Co2PtNi2Al5 (I4mm)

This crystal was modelled from Co2PtNi2Al5 (P4mm; itself made from NiAl by substitution) by rearranging the Co and Ni atoms into a pattern of space group I4mm.

The geometry is from r2SCAN (VASP, 450 eV cutoff) under symmetry constraints. Values from PBEsol (VASP) and the machine-learned potential MACE-MPA-0 follow a separate relaxation.

Computing times, on virtual CPUs of a shared Intel Xeon server
Method | k-points | One run
r2SCAN (VASP) | 8×8×8 | 14 min on 16 CPUs
PBEsol (VASP) | 8×8×8 | 7.9 min on 16 CPUs
mBEEF (VASP) | 8×8×8 | 13 min on 16 CPUs
MACE-MPA-0 | n/a | under 1 s on 1 CPU
One run is the wall time to compute the 20-atom cell from scratch, at fixed geometry with those k-points, plus any analysis of its bands, orbitals and charges, which differs between methods.

r2SCAN tends to overstate a metal's moments. The spins were started parallel, and another order may lie lower.

data_Co2PtNi2Al5
_symmetry_space_group_name_H-M 'I4mm'
_symmetry_Int_Tables_number 107
_cell_length_a 4.025
_cell_length_b 4.025
_cell_length_c 30.172
_cell_angle_alpha 90
_cell_angle_beta 90
_cell_angle_gamma 90
loop_
_atom_site_label
_atom_site_fract_x
_atom_site_fract_y
_atom_site_fract_z
Al1 0 0.5 0.0535
Al2 0 0.5 0.1489
Al3 0 0.5 0.2444
Al4 0 0.5 0.3405
Al5 0 0.5 0.4573
Co1 0 0 0.1967
Ni1 0 0 0.6957
Co2 0 0 0.2929
Ni2 0 0 0.7914
Co3 0 0 0.0052
Ni3 0 0 0.5068
Ni4 0 0 0.1012
Co4 0 0 0.6014
Pt1 0 0 0.3929
Pt2 0 0 0.9047

Formation energy (eV/atom): r2SCAN gives −0.704, PBEsol gives −0.690, MACE-MPA-0 gives −0.680
Spin moment per atom (μB): r2SCAN gives 0.20, PBEsol gives 0.01
Volume per atom (Å³): r2SCAN gives 12.22, PBEsol gives 12.09, MACE-MPA-0 gives 12.37
Bulk modulus (GPa): MACE-MPA-0 gives 178

It has no band gap in r2SCAN. The force field EAM has no result, as it relaxes the crystal to another structure.

At 0 K, MACE-MPA-0 finds no imaginary vibration in a supercell of 80 atoms.